Hexagonal Hf3Zn2CoGa3 from first principles

This crystal was derived from HfCoGa (P-62m) by replacing 66.7% of the Co by Zn in an ordered pattern.

The geometry is from PBEsol (VASP, 450 eV cutoff) under symmetry constraints. Values from the machine-learned potential PET-OMat-S follow a separate relaxation.

Computing times, on virtual CPUs of a shared server
Method | k-points | One run
PBEsol (VASP) | 5×5×10 | 2.7 min on 1 CPU
PET-OMat-S | n/a | under 1 s on 1 CPU
One run is the wall time to compute the 9-atom cell from scratch, at fixed geometry with those k-points, plus any analysis of its bands, orbitals and charges, which differs between methods.

The density of states is a broadened average over interpolated bands, and can be 20% or more from the value at the Fermi level itself. The properties listed below are for a state with no moment on Co.

Hexagonal, P-6 (No. 174), with a = 6.632 Å, c = 3.767 Å
Zn 1e (2/3, 1/3, 0), 1b (0, 0, 1/2)
Co 1c (1/3, 2/3, 0)
Ga 3j (0.0060, 0.2634, 0)
Hf 3k (0.0234, 0.5964, 1/2)

At 0 K, PET-OMat-S finds no imaginary vibration in a supercell of 72 atoms.

Property | PBEsol | PET-OMat-S
Formation energy (eV/atom) | −0.413 | −0.362
Volume per atom (Å³) | 15.94 | 16.63
Bulk modulus (GPa) | n/a | 114
Density of states within 0.4 eV of E_F (states/eV per atom) | 0.48 | n/a

It has no band gap in PBEsol, and the states at the Fermi level are mainly Hf d and Co d.